Relaxed structures: ZnGeBr6

In a sheet of ZnGeBr6, every Ge atom was replaced by Si or Sn. Each began in the structure of ZnGeBr6, and the atoms and the in-plane lattice relaxed within its symmetry.

A sheet of ZnGeBr6, relaxed in PBEsol (VASP):
8
Lattice="6.4198 0 0 -3.2099 5.5597 0 0 0 15.941" pbc="T T F"
Br 4.152 0.065 6.511
Br 1.19 1.932 6.511
Br 4.288 3.563 6.511
Ge 3.21 1.853 7.968
Zn 0 3.706 7.968
Br 2.268 0.065 9.426
Br 5.229 1.932 9.426
Br 2.132 3.563 9.426

A sheet of ZnSiBr6, relaxed in PBEsol (VASP):
8
Lattice="6.358 0 0 -3.179 5.5062 0 0 0 15.8718" pbc="T T F"
Br 4.101 0.12 6.519
Br 1.233 1.895 6.519
Br 4.204 3.491 6.519
Si 3.179 1.835 7.936
Zn 0 3.671 7.936
Br 2.257 0.12 9.352
Br 5.125 1.895 9.352
Br 2.154 3.491 9.352

A sheet of ZnSnBr6, relaxed in PBEsol (VASP):
8
Lattice="6.5763 0 0 -3.2881 5.6952 0 0 0 16.0384" pbc="T T F"
Br 1.145 2.016 6.508
Br -2.114 3.696 6.508
Br 0.97 5.679 6.508
Sn 3.288 1.898 8.019
Zn 0 3.797 8.019
Br -1.145 2.016 9.531
Br 2.114 3.696 9.531
Br -0.97 5.679 9.531

A sheet of ZnSnBr6, held on the lattice of ZnGeBr6, relaxed in PBEsol (VASP):
8
Lattice="6.4199 0 0 -3.21 5.5598 0 0 0 15.941" pbc="T T F"
Br 1.088 1.927 6.441
Br -2.085 3.654 6.441
Br 0.997 5.538 6.441
Sn 3.21 1.853 7.968
Zn 0 3.707 7.968
Br -1.087 1.927 9.496
Br 2.085 3.654 9.496
Br -0.997 5.538 9.496
